Computed properties of BaLaZn2Ge2 (P-6m2)

BaLaZn2Ge2 was built from BaSrZn2Ge2 (P-6m2; itself made from SrTl2 by substitution) by replacing Sr by La.

VASP relaxed the cell in PBE, with PBE PAW potentials (Zn, Ge_d, Ba_sv, La), a 500 eV cutoff, Gaussian smearing of 0.1 eV. A copy was also relaxed with the machine-learned potential MACE-MPA-0.

Computing times, on virtual CPUs of a shared server
Method | k-points | One run
PBE (VASP) | 9×9×4 | 2.8 min on 1 CPU
LAK (VASP) | 9×9×4 | 4.4 min on 8 CPUs
MACE-MPA-0 | n/a | under 1 s on 1 CPU
One run is the wall time to compute the 6-atom cell from scratch, at fixed geometry with those k-points, plus any analysis of its bands, orbitals and charges, which differs between methods.

The density of states is a broadened average over interpolated bands, and can be 20% or more from the value at the Fermi level itself.

The crystal is hexagonal (P-6m2). Its primitive cell in extended XYZ format, in Å:
6
Lattice="4.3806 0 0 -2.1903 3.7937 0 0 0 9.301" pbc="T T T"
Zn 2.19 1.265 6.603
Zn 2.19 1.265 2.698
Ge 0 2.529 2.454
Ge 0 2.529 6.846
La 0 0 4.65
Ba 0 0 0

Property | PBE | MACE-MPA-0
Formation energy (eV/atom) | −0.596 | −0.603
Volume per atom (Å³) | 25.76 | 25.73
Bulk modulus (GPa) | n/a | 48
Density of states at E_F (states/eV per atom) | 0.44 | n/a

It has no band gap in PBE.

At 0 K, MACE-MPA-0 finds no imaginary vibration in a supercell of 24 atoms.